Relaxed structures: Ta4NbMo2C7

In Ta4NbMo2C7, one Mo atom in 6 (site 1 of 2) was replaced by Cr, Mn or W. All runs used one cell of 42 atoms, in which the atoms and the lattice relaxed.

Ta4NbMo2C7 (Cm), relaxed in r2SCAN:
{"group": "Cm", "cell": {"a": 10.431, "b": 3.134, "c": 9.416, "beta": 95.68}, "sites": [["C", "2a", 0.0012, 0.5, 0.5004], ["C", "2a", 0.068, 0, 0.7873], ["C", "2a", 0.144, 0.5, 0.0693], ["C", "2a", 0.2132, 0, 0.3582], ["C", "2a", 0.287, 0.5, 0.6433], ["C", "2a", 0.3567, 0, 0.9273], ["C", "2a", 0.4297, 0.5, 0.2143], ["Mo", "2a", 0.0068, 0, 0.0049], ["Mo", "2a", 0.2047, 0.5, 0.8533], ["Nb", "2a", 0.29, 0, 0.135], ["Ta", "2a", 0.0725, 0.5, 0.2837], ["Ta", "2a", 0.143, 0, 0.5746], ["Ta", "2a", 0.3575, 0.5, 0.427], ["Ta", "2a", 0.4257, 0, 0.7214]]}

Ta4NbMo2C7 (Cm), relaxed in PBEsol:
{"group": "Cm", "cell": {"a": 10.359, "b": 3.118, "c": 9.355, "beta": 95.88}, "sites": [["C", "2a", 0.0016, 0.5, 0.5011], ["C", "2a", 0.0709, 0, 0.7891], ["C", "2a", 0.1415, 0.5, 0.0677], ["C", "2a", 0.2128, 0, 0.357], ["C", "2a", 0.2881, 0.5, 0.6433], ["C", "2a", 0.357, 0, 0.9276], ["C", "2a", 0.428, 0.5, 0.2141], ["Mo", "2a", 0.0019, 0, 0.0044], ["Mo", "2a", 0.2107, 0.5, 0.8541], ["Nb", "2a", 0.2875, 0, 0.1367], ["Ta", "2a", 0.0711, 0.5, 0.2834], ["Ta", "2a", 0.1442, 0, 0.5749], ["Ta", "2a", 0.3574, 0.5, 0.4273], ["Ta", "2a", 0.4275, 0, 0.7194]]}

Ta4NbMo2C7 (Cm), relaxed in r2SCAN+rVV10:
{"group": "Cm", "cell": {"a": 10.412, "b": 3.129, "c": 9.398, "beta": 95.72}, "sites": [["C", "2a", 0.0013, 0.5, 0.5006], ["C", "2a", 0.0685, 0, 0.7875], ["C", "2a", 0.1435, 0.5, 0.0691], ["C", "2a", 0.2131, 0, 0.358], ["C", "2a", 0.2873, 0.5, 0.6432], ["C", "2a", 0.3568, 0, 0.9273], ["C", "2a", 0.4294, 0.5, 0.2144], ["Mo", "2a", 0.0059, 0, 0.0049], ["Mo", "2a", 0.2058, 0.5, 0.8533], ["Nb", "2a", 0.2895, 0, 0.1353], ["Ta", "2a", 0.0722, 0.5, 0.2836], ["Ta", "2a", 0.1432, 0, 0.5747], ["Ta", "2a", 0.3575, 0.5, 0.4271], ["Ta", "2a", 0.4261, 0, 0.721]]}

Ta4NbMo2C7 (Cm), relaxed in HSE06:
{"group": "Cm", "cell": {"a": 10.383, "b": 3.118, "c": 9.372, "beta": 95.65}, "sites": [["C", "2a", 0.0013, 0.5, 0.5005], ["C", "2a", 0.0684, 0, 0.788], ["C", "2a", 0.1443, 0.5, 0.0689], ["C", "2a", 0.2129, 0, 0.3576], ["C", "2a", 0.2871, 0.5, 0.6438], ["C", "2a", 0.3568, 0, 0.9279], ["C", "2a", 0.4289, 0.5, 0.2135], ["Mo", "2a", 0.0071, 0, 0.0049], ["Mo", "2a", 0.2047, 0.5, 0.8538], ["Nb", "2a", 0.2898, 0, 0.1349], ["Ta", "2a", 0.072, 0.5, 0.283], ["Ta", "2a", 0.1431, 0, 0.5749], ["Ta", "2a", 0.3575, 0.5, 0.4269], ["Ta", "2a", 0.426, 0, 0.7216]]}

Ta4NbMo2C7 (Cm), relaxed in HISS:
{"group": "Cm", "cell": {"a": 10.334, "b": 3.106, "c": 9.381, "beta": 95.21}, "sites": [["C", "2a", 0.0004, 0.5, 0.4998], ["C", "2a", 0.0672, 0, 0.7839], ["C", "2a", 0.1455, 0.5, 0.0723], ["C", "2a", 0.2137, 0, 0.3581], ["C", "2a", 0.2852, 0.5, 0.6466], ["C", "2a", 0.3565, 0, 0.9283], ["C", "2a", 0.4308, 0.5, 0.2109], ["Mo", "2a", 0.0166, 0, 0.9989], ["Mo", "2a", 0.1964, 0.5, 0.859], ["Nb", "2a", 0.2895, 0, 0.1365], ["Ta", "2a", 0.0735, 0.5, 0.285], ["Ta", "2a", 0.1419, 0, 0.572], ["Ta", "2a", 0.3573, 0.5, 0.4273], ["Ta", "2a", 0.4254, 0, 0.7214]]}

Cr substituting for Mo (site 1 of 2) in Ta4NbMo2C7 (Cm), 1 in 6, spin-polarized, relaxed in r2SCAN:
42
Lattice="5.2147 -4.6964 -0.0135 -5.2147 -4.6964 0.0135 0.9724 0 -9.3499" pbc="T T T"
C 2.358 -7.85 -8.699
C 2.418 -4.696 -8.657
C 2.358 -1.542 -8.699
Mo 3.864 -6.269 -7.975
Mo 3.864 -3.124 -7.975
Mo -1.386 -4.696 -7.933
C 0.033 -6.26 -7.369
C 5.271 -4.696 -7.429
C 0.033 -3.133 -7.369
Ta 1.465 -7.829 -6.776
Ta 1.465 -1.564 -6.776
Ta 1.45 -4.696 -6.742
C 2.834 -6.258 -6.011
C -2.378 -4.696 -6.003
C 2.834 -3.135 -6.011
Ta -0.945 -6.267 -5.361
Ta 4.281 -4.696 -5.398
Ta -0.945 -3.125 -5.361
C 0.467 -7.83 -4.679
C 0.471 -4.696 -4.69
C 0.467 -1.563 -4.679
Ta 1.896 -6.265 -4.004
Ta -3.294 -4.696 -4.029
Ta 1.896 -3.128 -4.004
C -1.879 -6.259 -3.329
C 3.347 -4.696 -3.348
C -1.879 -3.134 -3.329
Ta -0.485 -7.817 -2.611
Ta -0.453 -4.696 -2.645
Ta -0.485 -1.576 -2.611
C 0.967 -6.266 -2.018
C -4.275 -4.696 -1.978
C 0.967 -3.126 -2.018
Nb 2.333 -4.696 -1.263
Nb -2.874 -6.262 -1.237
Nb -2.874 -3.131 -1.237
C -1.381 -7.843 -0.619
C -1.451 -4.696 -0.634
C -1.381 -1.549 -0.619
Mo -0.009 -6.181 -0.079
Cr 5.217 -4.696 -0.052
Mo -0.009 -3.212 -0.079

Cr substituting for Mo (site 1 of 2) in Ta4NbMo2C7 (Cm), 1 in 6, spin-polarized, relaxed in PBEsol:
42
Lattice="5.1748 -4.668 -0.0125 -5.1748 -4.668 0.0125 0.9632 0 -9.2821" pbc="T T T"
C 2.332 -7.814 -8.638
C 2.392 -4.668 -8.602
C 2.332 -1.522 -8.638
Mo 3.807 -6.217 -7.929
Mo -1.399 -4.668 -7.915
Mo 3.807 -3.119 -7.929
C 5.212 -4.668 -7.398
C 0.012 -6.224 -7.326
C 0.012 -3.112 -7.326
Ta 1.437 -7.787 -6.706
Ta 1.428 -4.668 -6.677
Ta 1.437 -1.549 -6.706
C 2.806 -6.223 -5.977
C -2.368 -4.668 -5.96
C 2.806 -3.113 -5.977
Ta 4.236 -4.668 -5.351
Ta -0.945 -6.229 -5.327
Ta -0.945 -3.107 -5.327
C 0.466 -4.668 -4.655
C 0.462 -7.783 -4.649
C 0.462 -1.553 -4.649
Ta 1.887 -6.229 -3.975
Ta -3.282 -4.668 -3.97
Ta 1.887 -3.107 -3.975
C -1.86 -6.223 -3.299
C 3.321 -4.668 -3.319
C -1.86 -3.113 -3.299
Ta -0.464 -7.777 -2.601
Ta -0.451 -4.668 -2.627
Ta -0.464 -1.559 -2.601
C 0.964 -6.224 -1.99
C 0.964 -3.112 -1.99
C -4.231 -4.668 -1.944
Nb 2.347 -4.668 -1.266
Nb -2.841 -6.223 -1.248
Nb -2.841 -3.113 -1.248
C -1.354 -7.805 -0.599
C -1.41 -4.668 -0.623
C -1.354 -1.531 -0.599
Cr -5.166 -4.668 -0.059
Mo 0.012 -6.183 -0.047
Mo 0.012 -3.153 -0.047

Cr substituting for Mo (site 1 of 2) in Ta4NbMo2C7 (Cm), 1 in 6, spin-polarized, relaxed in r2SCAN+rVV10:
42
Lattice="5.2053 -4.6881 -0.0133 -5.2053 -4.6881 0.0133 0.9702 0 -9.3309" pbc="T T T"
C 2.353 -7.836 -8.681
C 2.353 -1.54 -8.681
C 2.413 -4.688 -8.64
Mo 3.852 -6.258 -7.958
Mo 3.852 -3.118 -7.958
Mo -1.388 -4.688 -7.917
C 0.032 -6.249 -7.355
C 5.261 -4.688 -7.417
C 0.032 -3.127 -7.355
Ta 1.46 -7.815 -6.759
Ta 1.46 -1.561 -6.759
Ta 1.446 -4.688 -6.725
C 2.827 -6.247 -5.999
C -2.375 -4.688 -5.99
C 2.827 -3.129 -5.999
Ta -0.945 -6.256 -5.351
Ta 4.271 -4.688 -5.387
Ta -0.945 -3.12 -5.351
C 0.465 -7.817 -4.67
C 0.47 -4.688 -4.681
C 0.465 -1.56 -4.67
Ta 1.894 -6.253 -3.996
Ta -3.289 -4.688 -4.018
Ta 1.894 -3.123 -3.996
C -1.875 -6.248 -3.322
C 3.341 -4.688 -3.341
C -1.875 -3.128 -3.322
Ta -0.481 -7.804 -2.608
Ta -0.452 -4.688 -2.641
Ta -0.481 -1.573 -2.608
C 0.967 -6.255 -2.014
C -4.266 -4.688 -1.971
C 0.967 -3.121 -2.014
Nb 2.333 -4.688 -1.263
Nb -2.865 -6.252 -1.237
Nb -2.865 -3.124 -1.237
C -1.377 -7.83 -0.616
C -1.446 -4.688 -0.632
C -1.377 -1.546 -0.616
Mo -0.006 -6.175 -0.077
Cr 5.204 -4.688 -0.057
Mo -0.006 -3.201 -0.077

Cr substituting for Mo (site 1 of 2) in Ta4NbMo2C7 (Cm), 1 in 6, spin-polarized, relaxed in HISS (doubtful):
42
Lattice="5.1876 -4.6571 -0.0414 -5.1876 -4.6571 0.0414 1.0174 0 -9.3022" pbc="T T T"
C 2.389 -7.792 -8.663
C 2.389 -1.522 -8.663
C 2.458 -4.657 -8.632
Mo 3.838 -6.234 -7.942
Mo 3.838 -3.08 -7.942
Mo -1.368 -4.657 -7.785
C 0.062 -6.215 -7.352
C 5.264 -4.657 -7.406
C 0.062 -3.099 -7.352
Ta 1.484 -7.748 -6.755
Ta 1.451 -4.657 -6.751
Ta 1.484 -1.566 -6.755
C 2.831 -6.203 -5.972
C 2.831 -3.111 -5.972
C -2.365 -4.657 -5.93
Ta 4.281 -4.657 -5.421
Ta -0.919 -6.195 -5.347
Ta -0.919 -3.12 -5.347
C 0.479 -7.766 -4.658
C 0.49 -4.657 -4.673
C 0.479 -1.549 -4.658
Ta 1.892 -6.21 -3.963
Ta -3.232 -4.657 -4.006
Ta 1.892 -3.104 -3.963
C -1.845 -6.206 -3.295
C 3.361 -4.657 -3.348
C -1.845 -3.108 -3.295
Ta -0.457 -7.745 -2.588
Ta -0.431 -4.657 -2.593
Ta -0.457 -1.569 -2.588
C 1.015 -6.217 -2.032
C 1.015 -3.097 -2.032
C -4.228 -4.657 -1.947
Nb 2.355 -4.657 -1.27
Nb -2.821 -6.201 -1.174
Nb -2.821 -3.113 -1.174
C -1.367 -7.762 -0.616
C -1.432 -4.657 -0.579
C -1.367 -1.552 -0.616
Mo 0.041 -6.13 -0.158
Mo 0.041 -3.184 -0.158
Cr 5.18 -4.657 -0.064

Mn substituting for Mo (site 1 of 2) in Ta4NbMo2C7 (Cm), 1 in 6, spin-polarized, relaxed in r2SCAN:
42
Lattice="5.2179 -4.6992 -0.0068 -5.2179 -4.6992 0.0068 0.9609 0 -9.3484" pbc="T T T"
C 2.364 -7.842 -8.694
C 2.4 -4.699 -8.659
C 2.364 -1.556 -8.694
Mo 3.881 -6.274 -7.984
Mo -1.392 -4.699 -7.954
Mo 3.881 -3.124 -7.984
C 0.029 -6.263 -7.362
C 5.278 -4.699 -7.415
C 0.029 -3.135 -7.362
Ta 1.469 -7.833 -6.774
Ta 1.469 -1.565 -6.774
Ta 1.447 -4.699 -6.744
C 2.838 -6.258 -6.011
C -2.376 -4.699 -6.012
C 2.838 -3.14 -6.011
Ta -0.946 -6.272 -5.352
Ta 4.281 -4.699 -5.387
Ta -0.946 -3.127 -5.352
C 0.466 -7.838 -4.678
C 0.465 -4.699 -4.685
C 0.466 -1.561 -4.678
Ta 1.887 -6.266 -4.006
Ta -3.301 -4.699 -4.029
Ta 1.887 -3.133 -4.006
C -1.89 -6.26 -3.338
C 3.341 -4.699 -3.348
C -1.89 -3.139 -3.338
Ta -0.501 -7.815 -2.612
Ta -0.456 -4.699 -2.642
Ta -0.501 -1.583 -2.612
C 0.956 -6.272 -2.012
C -4.288 -4.699 -1.981
C 0.956 -3.126 -2.012
Nb 2.327 -4.699 -1.261
Nb -2.88 -6.267 -1.244
Nb -2.88 -3.131 -1.244
C -1.387 -7.852 -0.621
C -1.459 -4.699 -0.642
C -1.387 -1.547 -0.621
Mo -0.039 -6.206 -0.071
Mo -0.039 -3.192 -0.071
Mn 5.199 -4.699 -0.022

Mn substituting for Mo (site 1 of 2) in Ta4NbMo2C7 (Cm), 1 in 6, spin-polarized, relaxed in PBEsol:
42
Lattice="5.1776 -4.6669 -0.0123 -5.1776 -4.6669 0.0123 0.9634 0 -9.2797" pbc="T T T"
C 2.327 -7.822 -8.644
C 2.397 -4.667 -8.599
C 2.327 -1.512 -8.644
Mo 3.813 -6.224 -7.931
Mo -1.403 -4.667 -7.916
Mo 3.813 -3.109 -7.931
C 5.215 -4.667 -7.403
C 0.013 -6.223 -7.322
C 0.013 -3.111 -7.322
Ta 1.442 -7.782 -6.708
Ta 1.427 -4.667 -6.678
Ta 1.442 -1.552 -6.708
C 2.809 -6.219 -5.975
C -2.363 -4.667 -5.965
C 2.809 -3.115 -5.975
Ta -0.944 -6.23 -5.315
Ta 4.24 -4.667 -5.347
Ta -0.944 -3.104 -5.315
C 0.466 -4.667 -4.653
C 0.465 -7.784 -4.648
C 0.465 -1.549 -4.648
Ta 1.885 -6.227 -3.978
Ta -3.278 -4.667 -3.981
Ta 1.885 -3.107 -3.978
C -1.863 -6.22 -3.299
C 3.324 -4.667 -3.32
C -1.863 -3.114 -3.299
Ta -0.468 -7.77 -2.598
Ta -0.448 -4.667 -2.621
Ta -0.468 -1.564 -2.598
C 0.965 -6.224 -1.99
C 0.965 -3.11 -1.99
C -4.238 -4.667 -1.932
Nb -2.84 -6.224 -1.253
Nb 2.341 -4.667 -1.27
Nb -2.84 -3.11 -1.253
C -1.348 -7.813 -0.592
C -1.415 -4.667 -0.621
C -1.348 -1.521 -0.592
Mn 5.168 -4.667 -0.061
Mo 0.011 -6.18 -0.047
Mo 0.011 -3.154 -0.047

Mn substituting for Mo (site 1 of 2) in Ta4NbMo2C7 (Cm), 1 in 6, spin-polarized, relaxed in r2SCAN+rVV10:
42
Lattice="5.2075 -4.6907 -0.0079 -5.2075 -4.6907 0.0079 0.9609 0 -9.3311" pbc="T T T"
C 2.357 -7.832 -8.68
C 2.357 -1.549 -8.68
C 2.4 -4.691 -8.642
Mo 3.866 -6.263 -7.97
Mo 3.866 -3.118 -7.97
Mo -1.395 -4.691 -7.943
C 5.264 -4.691 -7.404
C 0.027 -6.252 -7.349
C 0.027 -3.13 -7.349
Ta 1.464 -7.819 -6.757
Ta 1.464 -1.562 -6.757
Ta 1.441 -4.691 -6.728
C 2.831 -6.247 -6
C -2.372 -4.691 -6
C 2.831 -3.134 -6
Ta 4.272 -4.691 -5.378
Ta -0.946 -6.261 -5.342
Ta -0.946 -3.121 -5.342
C 0.466 -7.824 -4.67
C 0.465 -4.691 -4.678
C 0.466 -1.558 -4.67
Ta 1.885 -6.255 -3.999
Ta -3.295 -4.691 -4.019
Ta 1.885 -3.126 -3.999
C -1.885 -6.248 -3.329
C 3.336 -4.691 -3.342
C -1.885 -3.133 -3.329
Ta -0.496 -7.802 -2.609
Ta -0.455 -4.691 -2.637
Ta -0.496 -1.58 -2.609
C 0.957 -6.26 -2.009
C -4.277 -4.691 -1.973
C 0.957 -3.121 -2.009
Nb 2.327 -4.691 -1.262
Nb -2.87 -6.256 -1.245
Nb -2.87 -3.126 -1.245
C -1.38 -7.84 -0.618
C -1.452 -4.691 -0.639
C -1.38 -1.542 -0.618
Mo -0.029 -6.196 -0.069
Mo -0.029 -3.185 -0.069
Mn 5.189 -4.691 -0.024

Mn substituting for Mo (site 1 of 2) in Ta4NbMo2C7 (Cm), 1 in 6, spin-polarized, relaxed in HSE06:
42
Lattice="5.2022 -4.6813 -0.0122 -5.2022 -4.6813 0.0122 0.9678 0 -9.3146" pbc="T T T"
C 2.385 -7.79 -8.659
C 2.385 -1.573 -8.659
C 2.405 -4.681 -8.633
Mo 3.875 -6.261 -7.958
Mo 3.875 -3.101 -7.958
Mo -1.406 -4.681 -7.905
C 5.261 -4.681 -7.367
C 0.031 -6.241 -7.344
C 0.031 -3.122 -7.344
Ta 1.471 -7.806 -6.751
Ta 1.471 -1.556 -6.751
Ta 1.436 -4.681 -6.737
C 2.832 -6.231 -5.993
C -2.365 -4.681 -5.987
C 2.832 -3.132 -5.993
Ta 4.27 -4.681 -5.382
Ta -0.94 -6.24 -5.337
Ta -0.94 -3.123 -5.337
C 0.464 -7.804 -4.661
C 0.469 -4.681 -4.672
C 0.464 -1.558 -4.661
Ta 1.882 -6.24 -3.987
Ta -3.28 -4.681 -4.017
Ta 1.882 -3.122 -3.987
C -1.879 -6.235 -3.32
C 3.334 -4.681 -3.33
C -1.879 -3.127 -3.32
Ta -0.495 -7.784 -2.598
Ta -0.447 -4.681 -2.622
Ta -0.495 -1.578 -2.598
C 0.968 -6.249 -2.001
C -4.26 -4.681 -2.002
C 0.968 -3.113 -2.001
Nb -2.862 -6.238 -1.22
Nb 2.333 -4.681 -1.249
Nb -2.862 -3.124 -1.22
C -1.4 -7.798 -0.629
C -1.459 -4.681 -0.625
C -1.4 -1.565 -0.629
Mo -0.036 -6.18 -0.089
Mo -0.036 -3.182 -0.089
Mn 5.192 -4.681 -0.024

Mn substituting for Mo (site 1 of 2) in Ta4NbMo2C7 (Cm), 1 in 6, spin-polarized, relaxed in HISS (doubtful):
42
Lattice="5.1949 -4.6702 -0.0182 -5.1949 -4.6702 0.0182 0.9771 0 -9.3038" pbc="T T T"
C 2.395 -7.766 -8.645
C 2.412 -4.67 -8.64
C 2.395 -1.574 -8.645
Mo 3.928 -6.315 -7.971
Mo 3.928 -3.026 -7.971
Mo -1.451 -4.67 -7.832
C 0.047 -6.227 -7.337
C 5.27 -4.67 -7.326
C 0.047 -3.114 -7.337
Ta 1.41 -4.67 -6.8
Ta 1.505 -7.797 -6.733
Ta 1.505 -1.543 -6.733
C 2.839 -6.215 -5.989
C 2.839 -3.126 -5.989
C -2.366 -4.67 -5.936
Ta 4.255 -4.67 -5.431
Ta -0.923 -6.192 -5.323
Ta -0.923 -3.148 -5.323
C 0.48 -4.67 -4.665
C 0.46 -7.779 -4.648
C 0.46 -1.562 -4.648
Ta 1.872 -6.209 -3.96
Ta -3.264 -4.67 -4.018
Ta 1.872 -3.132 -3.96
C -1.87 -6.221 -3.322
C 3.331 -4.67 -3.338
C -1.87 -3.119 -3.322
Ta -0.501 -7.785 -2.61
Ta -0.439 -4.67 -2.579
Ta -0.501 -1.556 -2.61
C 0.972 -6.234 -2.003
C -4.247 -4.67 -2.03
C 0.972 -3.106 -2.003
Nb -2.863 -6.22 -1.191
Nb 2.371 -4.67 -1.218
Nb -2.863 -3.121 -1.191
C -1.404 -7.775 -0.648
C -1.473 -4.67 -0.594
C -1.404 -1.565 -0.648
Mo -0.077 -6.209 -0.129
Mo -0.077 -3.131 -0.129
Mn -5.19 -4.67 0.019

W substituting for Mo (site 1 of 2) in Ta4NbMo2C7 (Cm), 1 in 6, relaxed in r2SCAN:
42
Lattice="5.2194 -4.7071 0.0121 -5.2194 -4.7071 -0.0121 0.9272 0 -9.3655" pbc="T T T"
C 2.332 -7.848 -8.692
C 2.395 -4.707 -8.66
C 2.332 -1.566 -8.692
Mo 3.88 -6.267 -7.97
Mo -1.318 -4.707 -8.014
Mo 3.88 -3.148 -7.97
C 0.026 -6.276 -7.38
C 5.252 -4.707 -7.364
C 0.026 -3.138 -7.38
Ta 1.445 -7.847 -6.763
Ta 1.445 -1.567 -6.763
Ta 1.445 -4.707 -6.73
C 2.817 -6.277 -6.015
C -2.388 -4.707 -6.047
C 2.817 -3.137 -6.015
Ta -0.965 -6.295 -5.394
Ta 4.281 -4.707 -5.367
Ta -0.965 -3.119 -5.394
C 0.456 -7.842 -4.683
C 0.448 -4.707 -4.688
C 0.456 -1.572 -4.683
Ta 1.889 -6.285 -3.997
Ta -3.352 -4.707 -4.002
Ta 1.889 -3.129 -3.997
C -1.9 -6.272 -3.366
C -1.9 -3.142 -3.366
C 3.326 -4.707 -3.346
Ta -0.499 -7.836 -2.659
Ta -0.503 -4.707 -2.683
Ta -0.499 -1.578 -2.659
C 0.921 -6.281 -2.011
C -4.296 -4.707 -1.983
C 0.921 -3.134 -2.011
Nb -2.884 -6.309 -1.255
Nb 2.284 -4.707 -1.286
Nb -2.884 -3.105 -1.255
C -1.49 -4.707 -0.687
C -1.397 -7.833 -0.637
C -1.397 -1.582 -0.637
Mo -0.043 -6.109 -0.035
W 5.06 -4.707 -0.043
Mo -0.043 -3.306 -0.035

W substituting for Mo (site 1 of 2) in Ta4NbMo2C7 (Cm), 1 in 6, relaxed in PBEsol:
42
Lattice="5.1805 -4.6768 -0.0055 -5.1805 -4.6768 0.0055 0.9518 0 -9.3083" pbc="T T T"
C 2.347 -7.807 -8.641
C 2.376 -4.677 -8.63
C 2.347 -1.546 -8.641
Mo 3.786 -6.275 -7.955
Mo 3.786 -3.079 -7.955
Mo -1.373 -4.677 -7.942
C 5.184 -4.677 -7.363
C 0.021 -6.231 -7.345
C 0.021 -3.123 -7.345
Ta 1.435 -7.793 -6.687
Ta 1.439 -4.677 -6.695
Ta 1.435 -1.56 -6.687
C 2.805 -6.236 -5.986
C -2.373 -4.677 -5.982
C 2.805 -3.117 -5.986
Ta -0.952 -6.238 -5.35
Ta 4.236 -4.677 -5.369
Ta -0.952 -3.116 -5.35
C 0.461 -7.793 -4.667
C 0.459 -4.677 -4.666
C 0.461 -1.561 -4.667
Ta 1.889 -6.233 -3.974
Ta -3.302 -4.677 -3.968
Ta 1.889 -3.12 -3.974
C -1.865 -6.232 -3.32
C 3.318 -4.677 -3.328
C -1.865 -3.121 -3.32
Ta -0.467 -7.794 -2.646
Ta -0.463 -4.677 -2.638
Ta -0.467 -1.559 -2.646
C 0.951 -6.237 -1.999
C -4.231 -4.677 -1.974
C 0.951 -3.117 -1.999
Nb -2.837 -6.248 -1.268
Nb 2.323 -4.677 -1.278
Nb -2.837 -3.106 -1.268
C -1.385 -7.802 -0.623
C -1.407 -4.677 -0.63
C -1.385 -1.551 -0.623
Mo -0.002 -6.206 -0.049
W 5.177 -4.677 -0.032
Mo -0.002 -3.147 -0.049

W substituting for Mo (site 1 of 2) in Ta4NbMo2C7 (Cm), 1 in 6, relaxed in r2SCAN+rVV10:
42
Lattice="5.2086 -4.6979 0.009 -5.2086 -4.6979 -0.009 0.9308 0 -9.3485" pbc="T T T"
C 2.33 -7.833 -8.677
C 2.33 -1.563 -8.677
C 2.391 -4.698 -8.648
Mo 3.864 -6.257 -7.961
Mo -1.325 -4.698 -7.999
Mo 3.864 -3.139 -7.961
C 0.025 -6.263 -7.367
C 5.239 -4.698 -7.355
C 0.025 -3.133 -7.367
Ta 1.443 -7.831 -6.743
Ta 1.441 -4.698 -6.717
Ta 1.443 -1.565 -6.743
C 2.813 -6.265 -6.005
C -2.383 -4.698 -6.032
C 2.813 -3.131 -6.005
Ta -0.961 -6.28 -5.383
Ta 4.269 -4.698 -5.364
Ta -0.961 -3.116 -5.383
C 0.457 -7.827 -4.677
C 0.449 -4.698 -4.681
C 0.457 -1.569 -4.677
Ta 1.888 -6.27 -3.99
Ta -3.342 -4.698 -3.992
Ta 1.888 -3.126 -3.99
C -1.893 -6.26 -3.357
C -1.893 -3.136 -3.357
C 3.322 -4.698 -3.34
Ta -0.493 -7.823 -2.655
Ta -0.494 -4.698 -2.673
Ta -0.493 -1.573 -2.655
C 0.925 -6.268 -2.008
C -4.281 -4.698 -1.979
C 0.925 -3.127 -2.008
Nb -2.874 -6.294 -1.257
Nb 2.288 -4.698 -1.286
Nb -2.874 -3.102 -1.257
C -1.478 -4.698 -0.681
C -1.393 -7.821 -0.635
C -1.393 -1.575 -0.635
Mo -0.037 -6.114 -0.036
W 5.074 -4.698 -0.04
Mo -0.037 -3.282 -0.036

W substituting for Mo (site 1 of 2) in Ta4NbMo2C7 (Cm), 1 in 6, relaxed in HSE06:
42
Lattice="5.1982 -4.6872 0.0167 -5.1982 -4.6872 -0.0167 0.9151 0 -9.3247" pbc="T T T"
C 2.315 -7.808 -8.66
C 2.315 -1.567 -8.66
C 2.383 -4.687 -8.626
Mo -1.282 -4.687 -7.99
Mo 3.857 -6.203 -7.925
Mo 3.857 -3.171 -7.925
C 0.016 -6.252 -7.359
C 0.016 -3.122 -7.359
C 5.233 -4.687 -7.321
Ta 1.423 -7.808 -6.746
Ta 1.443 -4.687 -6.698
Ta 1.423 -1.566 -6.746
C 2.798 -6.252 -5.987
C -2.379 -4.687 -6.037
C 2.798 -3.122 -5.987
Ta -0.967 -6.277 -5.378
Ta -0.967 -3.098 -5.378
Ta 4.266 -4.687 -5.333
C 0.452 -7.809 -4.661
C 0.438 -4.687 -4.667
C 0.452 -1.566 -4.661
Ta 1.879 -6.262 -3.981
Ta -3.343 -4.687 -3.988
Ta 1.879 -3.113 -3.981
C -1.898 -6.246 -3.349
C 3.313 -4.687 -3.323
C -1.898 -3.128 -3.349
Ta -0.515 -4.687 -2.672
Ta -0.497 -7.796 -2.64
Ta -0.497 -1.578 -2.64
C 0.92 -6.256 -1.997
C -4.278 -4.687 -1.968
C 0.92 -3.119 -1.997
Nb 2.271 -4.687 -1.281
Nb -2.868 -6.287 -1.244
Nb -2.868 -3.087 -1.244
C -1.497 -4.687 -0.692
C -1.395 -7.792 -0.628
C -1.395 -1.583 -0.628
Mo -0.048 -6.057 -0.036
W 5.012 -4.687 -0.036
Mo -0.048 -3.317 -0.036

W substituting for Mo (site 1 of 2) in Ta4NbMo2C7 (Cm), 1 in 6, relaxed in HISS:
42
Lattice="5.1845 -4.6703 0.0173 -5.1845 -4.6703 -0.0173 0.9115 0 -9.2943" pbc="T T T"
C 2.303 -7.781 -8.635
C 2.39 -4.67 -8.59
C 2.303 -1.56 -8.635
Mo -1.279 -4.67 -7.968
Mo 3.852 -6.205 -7.885
Mo 3.852 -3.135 -7.885
C 0.029 -6.225 -7.334
C 5.217 -4.67 -7.297
C 0.029 -3.116 -7.334
Ta 1.422 -7.779 -6.73
Ta 1.439 -4.67 -6.689
Ta 1.422 -1.562 -6.73
C 2.789 -6.229 -5.96
C -2.374 -4.67 -6.015
C 2.789 -3.111 -5.96
Ta -0.963 -6.253 -5.364
Ta -0.963 -3.087 -5.364
Ta 4.259 -4.67 -5.323
C 0.449 -7.78 -4.648
C 0.436 -4.67 -4.65
C 0.449 -1.561 -4.648
Ta 1.874 -6.239 -3.971
Ta -3.337 -4.67 -3.976
Ta 1.874 -3.101 -3.971
C -1.895 -6.224 -3.336
C 3.306 -4.67 -3.313
C -1.895 -3.117 -3.336
Ta -0.518 -4.67 -2.663
Ta -0.501 -7.768 -2.632
Ta -0.501 -1.573 -2.632
C 0.915 -6.235 -1.998
C -4.271 -4.67 -1.961
C 0.915 -3.106 -1.998
Nb 2.262 -4.67 -1.264
Nb -2.863 -6.275 -1.229
Nb -2.863 -3.066 -1.229
C -1.501 -4.67 -0.698
C -1.392 -7.76 -0.627
C -1.392 -1.581 -0.627
Mo -0.042 -6.019 -0.042
W 4.975 -4.67 -0.034
Mo -0.042 -3.322 -0.042
